Crystal record: Cu2In3Sn2 (C2/m)

The starting structure is that of In (I4/mmm), with 2/7 of the In replaced by Sn and 2/7 of the In replaced by Cu in one ordered arrangement.

Method
r2SCAN: meta-GGA DFT (our DFT code), gave the structure
PBEsol: plane-wave DFT (our DFT code), relaxed for itself
PET-MAD-S 1.6: machine-learned potential, relaxed for itself
HSE12: hybrid DFT (our DFT code), relaxed for itself

Computing times, on virtual CPUs of a shared AMD EPYC server
Method | k-points | One run
r2SCAN (our DFT code) | 11×11×5 | 3.1 min on 1 CPU
r2SCAN (VASP) | 11×11×5 | not given
PBEsol (our DFT code) | 11×11×5 | 1.9 min on 1 CPU
r2SCAN+SOC (our DFT code) | 11×11×5 | 2.9 min on 6 CPUs
HSE06 (our DFT code) | 9×9×4 | 82 s on 8 CPUs
HSE12 (our DFT code) | 9×9×4 | 89 s on 8 CPUs
PET-MAD-S 1.6 | n/a | under 1 s on 1 CPU
One run is the wall time to compute the 7-atom cell from scratch, at fixed geometry with those k-points, plus any analysis of its bands, orbitals and charges, which differs between methods.

A machine-learned potential finds that this structure, once disturbed, distorts and gains at least 27 meV per atom. HSE12 tends to make a metal's bands too wide and its moments too large, so a GGA is often nearer to measurement. HSE12 is a refit of the screened hybrid HSE06, with more exact exchange. The density of states is a broadened average over interpolated bands, and can be 20% or more from the value at the Fermi level itself.

Structure
data_Cu2In3Sn2
_symmetry_space_group_name_H-M 'C2/m'
_symmetry_Int_Tables_number 12
_cell_length_a 13.703
_cell_length_b 3.256
_cell_length_c 6.798
_cell_angle_alpha 90
_cell_angle_beta 91.17
_cell_angle_gamma 90
loop_
_atom_site_label
_atom_site_fract_x
_atom_site_fract_y
_atom_site_fract_z
Cu1 0.0446 0 0.6811
In1 0 0.5 0
In2 0.3812 0 0.6179
Sn1 0.2952 0 0.1935

Stability
At 0 K, PBEsol finds no imaginary vibration at the zone centre, though PET-MAD-S 1.6 finds it unstable, with imaginary vibration in a supercell of 56 atoms (down to 40i cm⁻¹). In r2SCAN it is unstable against its elements.

Properties
Property | Method and value
Formation energy (eV/atom) | r2SCAN gives 0.092, PBEsol gives 0.051, PET-MAD-S 1.6 gives 0.085
Volume per atom (Å³) | r2SCAN gives 21.66, PBEsol gives 21.20, PET-MAD-S 1.6 gives 21.52, HSE12 gives 21.80
Bulk modulus (GPa) | PBEsol gives 64
Density of states at E_F (states/eV per atom) | r2SCAN gives 0.39, PBEsol gives 0.42, HSE12 gives 0.31
Shear modulus (GPa) | PBEsol gives 13
Debye temperature from elasticity (K) | PBEsol gives 153

It has no band gap in r2SCAN. It has none in HSE06 or HSE12 either.